Crystal record: HfPdGe2 (I4/mcm)

This crystal was built from PtSi (Pnma) by replacing Si by Ge, then replacing Pt by Hf, then making a 2 + 2 superlattice of Hf and Pd (11-20) planes.

How was it computed?
r2SCAN: meta-GGA DFT (VASP), gave the structure
PBE: plane-wave DFT (GPAW), relaxed for itself

Computing times, on virtual CPUs of a shared server
Method | k-points | One run
r2SCAN (VASP) | 5×5×5 | not given
r2SCAN (GPAW) | 5×5×5 | 6.5 min on 8 CPUs
PBE (GPAW) | 5×5×5 | 4.2 min on 6 CPUs
SCAN (VASP) | 5×5×5 | not given
One run is the wall time to compute the 16-atom cell from scratch, at fixed geometry with those k-points, plus any analysis of its bands, orbitals and charges, which differs between methods.

An atom moved by 0.9 Å as the cell relaxed, so its bonds may not be those that it was built with. The cell's proportions changed by 44% as it relaxed. The density of states is a broadened average over interpolated bands, and can be 20% or more from the value at the Fermi level itself.

Where are the atoms?
data_HfPdGe2
_symmetry_space_group_name_H-M 'I4/mcm'
_symmetry_Int_Tables_number 140
_cell_length_a 5.979
_cell_length_b 5.979
_cell_length_c 7.479
_cell_angle_alpha 90
_cell_angle_beta 90
_cell_angle_gamma 90
loop_
_atom_site_label
_atom_site_fract_x
_atom_site_fract_y
_atom_site_fract_z
Ge1 0.2768 0.2232 0
Pd1 0 0.5 0.25
Hf1 0 0 0.25

What does the calculation predict?
Formation energy (eV/atom): r2SCAN gives −0.433, PBE gives −0.457
Volume per atom (Å³): r2SCAN gives 16.71, PBE gives 17.15
Density of states within 0.4 eV of E_F (states/eV per atom): r2SCAN gives 0.46, PBE gives 0.50

It has no band gap in r2SCAN.

What is known of its stability?
The machine-learned potential PET-MAD-S 1.6 relaxes the crystal into a higher symmetry, or very nearly so.